Relaxed structures: HfZrN2O

In HfZrN2O, a fraction x of the O atoms was replaced by S. Every composition used one cell of 15 atoms with 3 of these sites, and the atoms and the lattice relaxed.

Hf3Zr3N6SO2 (Cm), relaxed in PBEsol (VASP):
{"group": "Cm", "cell": {"a": 13.8, "b": 3.288, "c": 8.324, "beta": 98.35}, "sites": [["Hf", "2a", 0.0291, 0, 0.8181], ["Hf", "2a", 0.1764, 0.5, 0.1087], ["Hf", "2a", 0.4616, 0.5, 0.2033], ["N", "2a", 0.0402, 0.5, 0.6715], ["N", "2a", 0.1186, 0, 0.2749], ["N", "2a", 0.1671, 0, 0.9542], ["N", "2a", 0.3247, 0.5, 0.0255], ["N", "2a", 0.3776, 0.5, 0.7193], ["N", "2a", 0.4746, 0, 0.3549], ["O", "2a", 0.0062, 0.5, 0.0103], ["O", "2a", 0.2101, 0, 0.6135], ["S", "2a", 0.2978, 0.5, 0.3572], ["Zr", "2a", 0.1283, 0.5, 0.4728], ["Zr", "2a", 0.2997, 0, 0.8662], ["Zr", "2a", 0.3879, 0, 0.5498]]}

Hf3Zr3N6S2O (Cm), relaxed in PBEsol (VASP):
{"group": "Cm", "cell": {"a": 13.869, "b": 3.395, "c": 8.5, "beta": 99.1}, "sites": [["Hf", "2a", 0.0465, 0, 0.7817], ["Hf", "2a", 0.1972, 0.5, 0.1318], ["Hf", "2a", 0.4553, 0.5, 0.2111], ["N", "2a", 0.0324, 0.5, 0.6419], ["N", "2a", 0.1141, 0, 0.2841], ["N", "2a", 0.1785, 0, 0.9774], ["N", "2a", 0.3293, 0.5, 0.0412], ["N", "2a", 0.3867, 0.5, 0.7092], ["N", "2a", 0.4569, 0, 0.3441], ["O", "2a", 0.2871, 0.5, 0.366], ["S", "2a", 0.0059, 0.5, 0.0004], ["S", "2a", 0.205, 0, 0.6342], ["Zr", "2a", 0.1136, 0.5, 0.4446], ["Zr", "2a", 0.3163, 0, 0.8943], ["Zr", "2a", 0.3753, 0, 0.5377]]}

HfZrN2S (Cm), relaxed in PBEsol (VASP):
{"group": "Cm", "cell": {"a": 14.102, "b": 3.407, "c": 8.67, "beta": 97.09}, "sites": [["Hf", "2a", 0.05, 0, 0.7844], ["Hf", "2a", 0.185, 0.5, 0.1084], ["Hf", "2a", 0.4501, 0.5, 0.2155], ["N", "2a", 0.038, 0.5, 0.6487], ["N", "2a", 0.1089, 0, 0.2772], ["N", "2a", 0.174, 0, 0.9658], ["N", "2a", 0.3248, 0.5, 0.037], ["N", "2a", 0.3917, 0.5, 0.7215], ["N", "2a", 0.4624, 0, 0.3511], ["S", "2a", 0.0004, 0.5, 0.0006], ["S", "2a", 0.2069, 0, 0.6312], ["S", "2a", 0.2928, 0.5, 0.3677], ["Zr", "2a", 0.1113, 0.5, 0.4397], ["Zr", "2a", 0.3148, 0, 0.8917], ["Zr", "2a", 0.389, 0, 0.5596]]}
